Computed properties of SmMn2Ga2 (I4/mmm)

SmMn2Ga2 was derived from SmMn2Ge2 (I4/mmm) by replacing Ge by Ga.

PBEsol: plane-wave DFT (our DFT code), gave the structure
HSE06: hybrid DFT (our DFT code), at the PBEsol geometry
PBEsol+U: plane-wave DFT (VASP; U = 6 eV on Sm f), at the PBEsol geometry

Computing times, on virtual CPUs of a shared AMD EPYC server
Method | k-points | One run
PBEsol (our DFT code) | 9×9×9 | 76 s on 2 CPUs
PBEsol+U (VASP) | 9×9×9 | not given
r2SCAN (VASP) | 9×9×9 | not given
HSE06 (our DFT code) | 7×7×7 | 5.3 min on 8 CPUs
HISS (our DFT code) | 7×7×7 | 5.3 min on 8 CPUs
PBEsol+DMFT (w2dynamics) | 10×10×10 | not given
One run is the wall time to compute the 5-atom cell from scratch, at fixed geometry with those k-points, plus any analysis of its bands, orbitals and charges, which differs between methods. DMFT's k-points and times are for primitive cells, which can have fewer atoms, and one run covers its bands and all the iterations of its loop.

The formation energy's elemental references include antiferromagnetic fcc Mn. PBEsol: Without U the 4f levels lie too near the Fermi level. HSE06: An open 4f shell can settle in one of several states, which need not be the lowest. PBEsol+U: An open 4f shell can settle in one of several states. HSE06 tends to make a metal's bands too wide and its moments too large, so a GGA is often nearer to measurement. The density of states is a broadened average over interpolated bands, and can be 20% or more from the value at the Fermi level itself. Bulk SmMn2Ga2 was computed with parallel spins. At its relaxed geometry under PBEsol, the lower of two antiparallel starts ends about 65 meV per magnetic atom lower, so the moment, gap and stability given are not the ground state's.

The crystal is tetragonal (I4/mmm). Its primitive cell in POSCAR format:
SmMn2Ga2
1.0
0 -3.974 0
-3.974 0 0
1.987 -1.987 -5.5583
Mn Ga Sm
2 2 1
Direct
0.75 0.75 0.5
0.25 0.25 0.5
0.381 0.619 0.238
0.619 0.381 0.762
0 0 0

Property | PBEsol | HSE06 | PBEsol+U
Formation energy (eV/atom) | −0.124 | n/a | n/a
Spin moment per atom (μB) | 2.13 | 2.51 | 2.20
Volume per atom (Å³) | 17.56 | n/a | n/a
Density of states at E_F (states/eV per atom) | 2.57 | 0.47 | 1.20

It has no band gap in PBEsol, and the states at the Fermi level are mainly Sm f and Mn d. It has none in HSE06 or HISS either. r2SCAN in the program VASP disagrees on the volume per atom, giving 20.16 Å³. The machine-learned potential SevenNet-0 disagrees on the formation energy, giving −0.285 eV/atom. Dynamical mean-field theory (PBEsol+DMFT in w2dynamics; U = 6 eV and J = 0.76 eV on Mn d; no 4f states) describes the paramagnet at 600 K. Such results depend on U and J. The paramagnet is a bad metal, in which d electrons of Mn scatter too strongly to form quasiparticles, so it has no mass enhancement. It has unscreened d moments of up to 2.9 μB.

At 0 K, the machine-learned potential SevenNet-0 finds no imaginary vibration in a supercell of 40 atoms.